Crystal record: Pt3Ir2CuAl6 (Cmmm)

This crystal was derived from Pt3Ni2CuAl6 (Cmmm; itself made from NiAl by substitution) by replacing Ni by Ir.

VASP relaxed the cell in r2SCAN, with PBE PAW potentials (Al, Cu, Ir, Pt), a 500 eV cutoff, Gaussian smearing of 0.1 eV. A copy was also relaxed with PBEsol (Quantum ESPRESSO) and the machine-learned potential PET-OMat-S.

Computing times, on virtual CPUs of a shared Intel Xeon server
Method | k-points | One run
r2SCAN (VASP) | 6×6×10 | not given
PBEsol (Quantum ESPRESSO) | 6×6×10 | 3.4 min on 8 CPUs
LAK (VASP) | 6×6×10 | not given
PET-OMat-S | n/a | under 1 s on 1 CPU
One run is the wall time to compute the 12-atom cell from scratch, at fixed geometry with those k-points, plus any analysis of its bands, orbitals and charges, which differs between methods.

The density of states is a broadened average over interpolated bands, and can be 20% or more from the value at the Fermi level itself.

The crystal is orthorhombic, Cmmm (No. 65), with a = 5.721 Å, b = 17.409 Å, c = 3.336 Å. Its sites are Al 4f (1/4, 1/4, 1/2), 8q (0.251, 0.0829, 1/2); Ir 4i (0, 0.1650, 0); Cu 2b (0, 1/2, 0); Pt 4i (0, 0.3329, 0), 2a (0, 0, 0).

Property | Method and value
Formation energy (eV/atom) | r2SCAN gives −0.898, PBEsol gives −0.817, PET-OMat-S gives −0.818
Volume per atom (Å³) | r2SCAN gives 13.84, PBEsol gives 13.75, PET-OMat-S gives 14.17
Bulk modulus (GPa) | PET-OMat-S gives 182
Density of states within 0.4 eV of E_F (states/eV per atom) | r2SCAN gives 0.24, PBEsol gives 0.26

It has no band gap in r2SCAN.

At 0 K, PET-OMat-S finds no imaginary vibration in a supercell of 48 atoms.